Relaxed structures: CoCu2

In CoCu2, every Co atom was replaced by Ni, Ru or Rh. Each began in the structure of CoCu2, and the atoms and the lattice relaxed within its symmetry.

RuCu2 (I4/mmm), relaxed in PBE (VASP):
{"group": "I4/mmm", "cell": {"a": 2.56, "c": 11.644}, "sites": [["Cu", "4e", 0, 0, 0.1701], ["Ru", "2b", 0, 0, 0.5]]}

RhCu2 (I4/mmm), spin-polarized, relaxed in PBE (VASP):
{"group": "I4/mmm", "cell": {"a": 2.659, "c": 10.874}, "sites": [["Cu", "4e", 0, 0, 0.1707], ["Rh", "2b", 0, 0, 0.5]]}

RuCu2 (I4/mmm), held on the lattice of CoCu2, relaxed in PBE (VASP):
{"group": "I4/mmm", "cell": {"a": 2.492, "c": 11.238}, "sites": [["Cu", "4e", 0, 0, 0.1714], ["Ru", "2b", 0, 0, 0.5]]}
